Relaxed structures: SrRu2GeAs

Biaxial strain was applied to SrRu2GeAs in the (001) plane. Positive strain is tensile. The atoms and the rest of the lattice relaxed, so that the only stress is the imposed one.

SrRu2GeAs (I4mm), relaxed in LDA (VASP):
{"group": "I4mm", "cell": {"a": 4.204, "c": 10.333}, "sites": [["As", "2a", 0, 0, 0.3639], ["Ge", "2a", 0, 0, 0.6371], ["Ru", "4b", 0, 0.5, 0.2518], ["Sr", "2a", 0, 0, 0.0001]]}

SrRu2GeAs (I4mm), +1% biaxial strain in the (001) plane, relaxed in r2SCAN (our DFT code):
{"group": "I4mm", "cell": {"a": 4.295, "c": 10.518}, "sites": [["As", "2a", 0, 0, 0.3593], ["Ge", "2a", 0, 0, 0.6421], ["Ru", "4b", 0, 0.5, 0.2517], ["Sr", "2a", 0, 0, 0.0001]]}

SrRu2GeAs (I4mm), +1% biaxial strain in the (001) plane, relaxed in PBEsol (our DFT code):
{"group": "I4mm", "cell": {"a": 4.269, "c": 10.341}, "sites": [["As", "2a", 0, 0, 0.3621], ["Ge", "2a", 0, 0, 0.6387], ["Ru", "4b", 0, 0.5, 0.2519], ["Sr", "2a", 0, 0, 0.0002]]}

SrRu2GeAs (I4mm), +1% biaxial strain in the (001) plane, relaxed in LDA (VASP):
{"group": "I4mm", "cell": {"a": 4.246, "c": 10.237}, "sites": [["As", "2a", 0, 0, 0.3629], ["Ge", "2a", 0, 0, 0.6381], ["Ru", "4b", 0, 0.5, 0.2518], ["Sr", "2a", 0, 0, 0.0002]]}

SrRu2GeAs (I4mm), +1% biaxial strain in the (001) plane, relaxed in HSE06 (our DFT code):
{"group": "I4mm", "cell": {"a": 4.302, "c": 10.365}, "sites": [["As", "2a", 0, 0, 0.3572], ["Ge", "2a", 0, 0, 0.6434], ["Ru", "4b", 0, 0.5, 0.252], ["Sr", "2a", 0, 0, 0.0002]]}

SrRu2GeAs (I4mm), +1% biaxial strain in the (001) plane, relaxed in HISS (our DFT code):
{"group": "I4mm", "cell": {"a": 4.302, "c": 10.284}, "sites": [["As", "2a", 0, 0, 0.3553], ["Ge", "2a", 0, 0, 0.6452], ["Ru", "4b", 0, 0.5, 0.252], ["Sr", "2a", 0, 0, 0.0004]]}

SrRu2GeAs (I4mm), +2% biaxial strain in the (001) plane, relaxed in r2SCAN (our DFT code):
{"group": "I4mm", "cell": {"a": 4.338, "c": 10.429}, "sites": [["As", "2a", 0, 0, 0.3583], ["Ge", "2a", 0, 0, 0.643], ["Ru", "4b", 0, 0.5, 0.2516], ["Sr", "2a", 0, 0, 0.0002]]}

SrRu2GeAs (I4mm), +2% biaxial strain in the (001) plane, relaxed in PBEsol (our DFT code):
{"group": "I4mm", "cell": {"a": 4.312, "c": 10.254}, "sites": [["As", "2a", 0, 0, 0.3611], ["Ge", "2a", 0, 0, 0.6396], ["Ru", "4b", 0, 0.5, 0.2519], ["Sr", "2a", 0, 0, 0.0003]]}

SrRu2GeAs (I4mm), +2% biaxial strain in the (001) plane, relaxed in LDA (VASP):
{"group": "I4mm", "cell": {"a": 4.288, "c": 10.151}, "sites": [["As", "2a", 0, 0, 0.3619], ["Ge", "2a", 0, 0, 0.6391], ["Ru", "4b", 0, 0.5, 0.2518], ["Sr", "2a", 0, 0, 0.0004]]}

SrRu2GeAs (I4mm), +2% biaxial strain in the (001) plane, relaxed in HSE06 (our DFT code):
{"group": "I4mm", "cell": {"a": 4.345, "c": 10.289}, "sites": [["As", "2a", 0, 0, 0.3563], ["Ge", "2a", 0, 0, 0.6443], ["Ru", "4b", 0, 0.5, 0.2519], ["Sr", "2a", 0, 0, 0.0004]]}

SrRu2GeAs (I4mm), +2% biaxial strain in the (001) plane, relaxed in HISS (our DFT code):
{"group": "I4mm", "cell": {"a": 4.344, "c": 10.207}, "sites": [["As", "2a", 0, 0, 0.3543], ["Ge", "2a", 0, 0, 0.646], ["Ru", "4b", 0, 0.5, 0.252], ["Sr", "2a", 0, 0, 0.0006]]}

SrRu2GeAs (I4mm), +3% biaxial strain in the (001) plane, relaxed in r2SCAN (our DFT code):
{"group": "I4mm", "cell": {"a": 4.38, "c": 10.347}, "sites": [["As", "2a", 0, 0, 0.3574], ["Ge", "2a", 0, 0, 0.6439], ["Ru", "4b", 0, 0.5, 0.2516], ["Sr", "2a", 0, 0, 0.0004]]}

SrRu2GeAs (I4mm), +3% biaxial strain in the (001) plane, relaxed in PBEsol (our DFT code):
{"group": "I4mm", "cell": {"a": 4.354, "c": 10.176}, "sites": [["As", "2a", 0, 0, 0.3602], ["Ge", "2a", 0, 0, 0.6405], ["Ru", "4b", 0, 0.5, 0.2518], ["Sr", "2a", 0, 0, 0.0004]]}

SrRu2GeAs (I4mm), +3% biaxial strain in the (001) plane, relaxed in LDA (VASP):
{"group": "I4mm", "cell": {"a": 4.33, "c": 10.071}, "sites": [["As", "2a", 0, 0, 0.361], ["Ge", "2a", 0, 0, 0.6399], ["Ru", "4b", 0, 0.5, 0.2517], ["Sr", "2a", 0, 0, 0.0005]]}

SrRu2GeAs (I4mm), +3% biaxial strain in the (001) plane, relaxed in HSE06 (our DFT code):
{"group": "I4mm", "cell": {"a": 4.388, "c": 10.218}, "sites": [["As", "2a", 0, 0, 0.3554], ["Ge", "2a", 0, 0, 0.6451], ["Ru", "4b", 0, 0.5, 0.2519], ["Sr", "2a", 0, 0, 0.0005]]}

SrRu2GeAs (I4mm), +3% biaxial strain in the (001) plane, relaxed in HISS (our DFT code):
{"group": "I4mm", "cell": {"a": 4.387, "c": 10.136}, "sites": [["As", "2a", 0, 0, 0.3535], ["Ge", "2a", 0, 0, 0.6468], ["Ru", "4b", 0, 0.5, 0.2519], ["Sr", "2a", 0, 0, 0.0007]]}

SrRu2GeAs (I4mm), +3% biaxial strain in the (001) plane, other dimensions held, relaxed in r2SCAN (our DFT code):
{"group": "I4mm", "cell": {"a": 4.38, "c": 10.624}, "sites": [["As", "2a", 0, 0, 0.3548], ["Ge", "2a", 0, 0, 0.6467], ["Ru", "4b", 0, 0.5, 0.2515], ["Sr", "2a", 0, 0, 0.0002]]}

SrRu2GeAs (I4mm), +3% biaxial strain in the (001) plane, other dimensions held, relaxed in PBEsol (our DFT code):
{"group": "I4mm", "cell": {"a": 4.354, "c": 10.436}, "sites": [["As", "2a", 0, 0, 0.358], ["Ge", "2a", 0, 0, 0.643], ["Ru", "4b", 0, 0.5, 0.2518], ["Sr", "2a", 0, 0, 0.0003]]}

SrRu2GeAs (I4mm), +3% biaxial strain in the (001) plane, other dimensions held, relaxed in LDA (VASP):
{"group": "I4mm", "cell": {"a": 4.33, "c": 10.333}, "sites": [["As", "2a", 0, 0, 0.3587], ["Ge", "2a", 0, 0, 0.6424], ["Ru", "4b", 0, 0.5, 0.2517], ["Sr", "2a", 0, 0, 0.0003]]}

SrRu2GeAs (I4mm), +3% biaxial strain in the (001) plane, other dimensions held, relaxed in HSE06 (our DFT code):
{"group": "I4mm", "cell": {"a": 4.388, "c": 10.454}, "sites": [["As", "2a", 0, 0, 0.353], ["Ge", "2a", 0, 0, 0.6477], ["Ru", "4b", 0, 0.5, 0.2518], ["Sr", "2a", 0, 0, 0.0004]]}

SrRu2GeAs (I4mm), +3% biaxial strain in the (001) plane, other dimensions held, relaxed in HISS (our DFT code):
{"group": "I4mm", "cell": {"a": 4.387, "c": 10.364}, "sites": [["As", "2a", 0, 0, 0.351], ["Ge", "2a", 0, 0, 0.6495], ["Ru", "4b", 0, 0.5, 0.2518], ["Sr", "2a", 0, 0, 0.0007]]}
